Relaxed structures: CdSnAs2

A uniaxial stress strained CdSnAs2 along [110]. Positive strain is tensile. The atoms and the rest of the lattice relaxed, so that the only stress is the imposed one.

CdSnAs2 (I-42d), relaxed in SG4 (VASP):
{"group": "I-42d", "cell": {"a": 6.105, "c": 11.978}, "sites": [["As", "8d", 0.248, 0.75, 0.625], ["Cd", "4a", 0, 0, 0], ["Sn", "4b", 0, 0, 0.5]]}

CdSnAs2 (I-42d), +1% uniaxial strain along [110], relaxed in r2SCAN (our DFT code):
{"group": "Fdd2", "cell": {"a": 8.688, "b": 8.775, "c": 11.956}, "sites": [["As", "16b", 0.0023, 0.2474, 0.8746], ["Cd", "8a", 0, 0, 0.2506], ["Sn", "8a", 0, 0, 0.7503]]}

CdSnAs2 (I-42d), +1% uniaxial strain along [110], relaxed in PBEsol (our DFT code):
{"group": "Fdd2", "cell": {"a": 8.63, "b": 8.718, "c": 11.931}, "sites": [["As", "16b", 0.0005, 0.2491, 0.8745], ["Cd", "8a", 0, 0, 0.2506], ["Sn", "8a", 0, 0, 0.7503]]}

CdSnAs2 (I-42d), +1% uniaxial strain along [110], relaxed in r2SCAN+D3(BJ) (our DFT code):
{"group": "Fdd2", "cell": {"a": 8.643, "b": 8.729, "c": 11.892}, "sites": [["As", "16b", 0.002, 0.2476, 0.8745], ["Cd", "8a", 0, 0, 0.2506], ["Sn", "8a", 0, 0, 0.7503]]}

CdSnAs2 (I-42d), +1% uniaxial strain along [110], relaxed in HSE06 (our DFT code):
{"group": "Fdd2", "cell": {"a": 8.672, "b": 8.757, "c": 11.979}, "sites": [["As", "16b", 0.003, 0.2466, 0.8746], ["Cd", "8a", 0, 0, 0.2506], ["Sn", "8a", 0, 0, 0.7503]]}

CdSnAs2 (I-42d), +1% uniaxial strain along [110], relaxed in HISS (our DFT code):
{"group": "Fdd2", "cell": {"a": 8.633, "b": 8.718, "c": 11.872}, "sites": [["As", "16b", 0.0035, 0.2461, 0.8746], ["Cd", "8a", 0, 0, 0.2507], ["Sn", "8a", 0, 0, 0.7502]]}

CdSnAs2 (I-42d), +1% uniaxial strain along [110], relaxed in LDA (CP2K):
{"group": "Fdd2", "cell": {"a": 8.552, "b": 8.639, "c": 11.807}, "sites": [["As", "16b", 0.0013, 0.2484, 0.8746], ["Cd", "8a", 0, 0, 0.2506], ["Sn", "8a", 0, 0, 0.7503]]}

CdSnAs2 (I-42d), +2% uniaxial strain along [110], relaxed in r2SCAN (our DFT code):
{"group": "Fdd2", "cell": {"a": 8.688, "b": 8.862, "c": 11.885}, "sites": [["As", "16b", 0.0023, 0.2471, 0.8741], ["Cd", "8a", 0, 0, 0.2511], ["Sn", "8a", 0, 0, 0.7507]]}

CdSnAs2 (I-42d), +2% uniaxial strain along [110], relaxed in PBEsol (our DFT code):
{"group": "Fdd2", "cell": {"a": 8.629, "b": 8.804, "c": 11.859}, "sites": [["As", "16b", 0.0006, 0.2488, 0.8741], ["Cd", "8a", 0, 0, 0.2512], ["Sn", "8a", 0, 0, 0.7506]]}

CdSnAs2 (I-42d), +2% uniaxial strain along [110], relaxed in r2SCAN+D3(BJ) (our DFT code):
{"group": "Fdd2", "cell": {"a": 8.643, "b": 8.816, "c": 11.818}, "sites": [["As", "16b", 0.0021, 0.2473, 0.8741], ["Cd", "8a", 0, 0, 0.2511], ["Sn", "8a", 0, 0, 0.7507]]}

CdSnAs2 (I-42d), +2% uniaxial strain along [110], relaxed in HSE06 (our DFT code):
{"group": "Fdd2", "cell": {"a": 8.672, "b": 8.844, "c": 11.912}, "sites": [["As", "16b", 0.0031, 0.2464, 0.8742], ["Cd", "8a", 0, 0, 0.2509], ["Sn", "8a", 0, 0, 0.7507]]}

CdSnAs2 (I-42d), +2% uniaxial strain along [110], relaxed in HISS (our DFT code):
{"group": "Fdd2", "cell": {"a": 8.628, "b": 8.805, "c": 11.806}, "sites": [["As", "16b", 0.0036, 0.2457, 0.8741], ["Cd", "8a", 0, 0, 0.2512], ["Sn", "8a", 0, 0, 0.7506]]}

CdSnAs2 (I-42d), +2% uniaxial strain along [110], relaxed in LDA (CP2K):
{"group": "Fdd2", "cell": {"a": 8.551, "b": 8.724, "c": 11.738}, "sites": [["As", "16b", 0.0013, 0.2481, 0.8741], ["Cd", "8a", 0, 0, 0.2512], ["Sn", "8a", 0, 0, 0.7506]]}

CdSnAs2 (I-42d), +3% uniaxial strain along [110], relaxed in r2SCAN (our DFT code):
{"group": "Fdd2", "cell": {"a": 8.688, "b": 8.949, "c": 11.811}, "sites": [["As", "16b", 0.0024, 0.2468, 0.8737], ["Cd", "8a", 0, 0, 0.2515], ["Sn", "8a", 0, 0, 0.7511]]}

CdSnAs2 (I-42d), +3% uniaxial strain along [110], relaxed in PBEsol (our DFT code):
{"group": "Fdd2", "cell": {"a": 8.629, "b": 8.89, "c": 11.785}, "sites": [["As", "16b", 0.0007, 0.2485, 0.8737], ["Cd", "8a", 0, 0, 0.2517], ["Sn", "8a", 0, 0, 0.751]]}

CdSnAs2 (I-42d), +3% uniaxial strain along [110], relaxed in SG4 (VASP):
{"group": "Fdd2", "cell": {"a": 8.633, "b": 8.893, "c": 11.751}, "sites": [["As", "16b", 0.0011, 0.248, 0.8736], ["Cd", "8a", 0, 0, 0.2517], ["Sn", "8a", 0, 0, 0.751]]}

CdSnAs2 (I-42d), +3% uniaxial strain along [110], relaxed in r2SCAN+D3(BJ) (our DFT code):
{"group": "Fdd2", "cell": {"a": 8.644, "b": 8.902, "c": 11.741}, "sites": [["As", "16b", 0.0022, 0.247, 0.8737], ["Cd", "8a", 0, 0, 0.2516], ["Sn", "8a", 0, 0, 0.7511]]}

CdSnAs2 (I-42d), +3% uniaxial strain along [110], relaxed in HSE06 (our DFT code):
{"group": "Fdd2", "cell": {"a": 8.673, "b": 8.931, "c": 11.845}, "sites": [["As", "16b", 0.0032, 0.2461, 0.8738], ["Cd", "8a", 0, 0, 0.2512], ["Sn", "8a", 0, 0, 0.7512]]}

CdSnAs2 (I-42d), +3% uniaxial strain along [110], relaxed in HISS (our DFT code):
{"group": "Fdd2", "cell": {"a": 8.626, "b": 8.891, "c": 11.739}, "sites": [["As", "16b", 0.0037, 0.2454, 0.8737], ["Cd", "8a", 0, 0, 0.2515], ["Sn", "8a", 0, 0, 0.7511]]}

CdSnAs2 (I-42d), +3% uniaxial strain along [110], relaxed in LDA (CP2K):
{"group": "Fdd2", "cell": {"a": 8.55, "b": 8.81, "c": 11.667}, "sites": [["As", "16b", 0.0014, 0.2478, 0.8737], ["Cd", "8a", 0, 0, 0.2517], ["Sn", "8a", 0, 0, 0.7509]]}

CdSnAs2 (I-42d), +3% uniaxial strain along [110], other dimensions held, relaxed in r2SCAN (our DFT code):
{"group": "Fdd2", "cell": {"a": 8.688, "b": 8.949, "c": 12.028}, "sites": [["As", "16b", 0.0024, 0.2467, 0.8738], ["Cd", "8a", 0, 0, 0.2514], ["Sn", "8a", 0, 0, 0.751]]}

CdSnAs2 (I-42d), +3% uniaxial strain along [110], other dimensions held, relaxed in PBEsol (our DFT code):
{"group": "Fdd2", "cell": {"a": 8.632, "b": 8.89, "c": 12.001}, "sites": [["As", "16b", 0.0006, 0.2484, 0.8738], ["Cd", "8a", 0, 0, 0.2516], ["Sn", "8a", 0, 0, 0.7509]]}

CdSnAs2 (I-42d), +3% uniaxial strain along [110], other dimensions held, relaxed in r2SCAN+D3(BJ) (our DFT code):
{"group": "Fdd2", "cell": {"a": 8.643, "b": 8.902, "c": 11.964}, "sites": [["As", "16b", 0.0022, 0.2469, 0.8737], ["Cd", "8a", 0, 0, 0.2516], ["Sn", "8a", 0, 0, 0.751]]}

CdSnAs2 (I-42d), +3% uniaxial strain along [110], other dimensions held, relaxed in HSE06 (our DFT code):
{"group": "Fdd2", "cell": {"a": 8.671, "b": 8.931, "c": 12.046}, "sites": [["As", "16b", 0.0032, 0.2461, 0.8739], ["Cd", "8a", 0, 0, 0.251], ["Sn", "8a", 0, 0, 0.7512]]}

CdSnAs2 (I-42d), +3% uniaxial strain along [110], other dimensions held, relaxed in HISS (our DFT code):
{"group": "Fdd2", "cell": {"a": 8.632, "b": 8.891, "c": 11.945}, "sites": [["As", "16b", 0.0038, 0.2453, 0.8738], ["Cd", "8a", 0, 0, 0.2514], ["Sn", "8a", 0, 0, 0.751]]}

CdSnAs2 (I-42d), +3% uniaxial strain along [110], other dimensions held, relaxed in LDA (CP2K):
{"group": "Fdd2", "cell": {"a": 8.553, "b": 8.81, "c": 11.876}, "sites": [["As", "16b", 0.0013, 0.2479, 0.8738], ["Cd", "8a", 0, 0, 0.2516], ["Sn", "8a", 0, 0, 0.7508]]}
